Relaxed structures: AuSn2Sb

Films of AuSn2Sb with (11-20) faces were cut to different thicknesses. Each has the bulk's composition, and bare surfaces. Indices refer to the conventional cell of the ordered crystal (R3m). The in-plane lattice was held at the bulk's, and all atoms relaxed.

AuSn2Sb (R3m), relaxed in PBEsol:
{"group": "R3m", "cell": {"a": 4.216, "c": 20.107}, "sites": [["Au", "3a", 0, 0, 0.0003], ["Sb", "3a", 0, 0, 0.1662], ["Sn", "3a", 0, 0, 0.4072], ["Sn", "3a", 0, 0, 0.597]]}

The (11-20) surface of AuSn2Sb (R3m), 4.1 Å film, relaxed in r2SCAN:
8
Lattice="7.2731 -0.059 0 -2.3962 6.9113 0 0 0 15.0715" pbc="T T F"
Sn 0.152 6.689 5.964
Sb 1.474 4.046 6.082
Sn 5.071 0.829 7.188
Au -0.9 3.35 7.356
Au -2.098 6.805 7.715
Sn 3.872 4.285 7.884
Sb 2.672 0.59 8.99
Sn 1.35 3.233 9.107

The (11-20) surface of AuSn2Sb (R3m), 4.1 Å film, relaxed in PBEsol:
8
Lattice="7.13 -0.104 0 -2.3919 6.8989 0 0 0 15.0715" pbc="T T F"
Sb 1.486 3.918 6.006
Sn 0.071 6.505 6.067
Sn 4.948 0.911 7.201
Au -0.916 3.484 7.294
Au 0.28 0.035 7.778
Sn 3.752 4.361 7.871
Sn 1.267 3.055 9.005
Sb 2.682 0.468 9.066

The (11-20) surface of AuSn2Sb (R3m), 6.2 Å film, relaxed in r2SCAN:
12
Lattice="7.2731 -0.059 0 -2.3962 6.9113 0 0 0 17.143" pbc="T T F"
Sb 2.096 4.86 6.204
Sn -0.691 5.632 6.632
Au 5.481 3.139 6.797
Sn 5.894 0.452 6.855
Au 0.935 0.545 8.571
Sb 3.624 1.348 8.571
Sn 0.533 3.358 8.571
Sn 3.68 4.293 8.571
Sn 5.894 0.452 10.288
Au 5.481 3.139 10.346
Sn -0.691 5.632 10.511
Sb 2.096 4.86 10.939

The (11-20) surface of AuSn2Sb (R3m), 6.2 Å film, relaxed in PBEsol:
12
Lattice="7.13 -0.104 0 -2.3919 6.8989 0 0 0 17.143" pbc="T T F"
Sb 2.023 4.804 6.205
Sn -0.748 5.588 6.601
Sn 5.848 0.412 6.811
Au 5.251 3.062 6.855
Au 0.955 0.513 8.571
Sb 3.587 1.352 8.571
Sn 0.503 3.302 8.571
Sn 3.626 4.449 8.571
Sn 5.848 0.412 10.332
Au 5.251 3.062 10.288
Sn -0.748 5.588 10.542
Sb 2.023 4.804 10.938
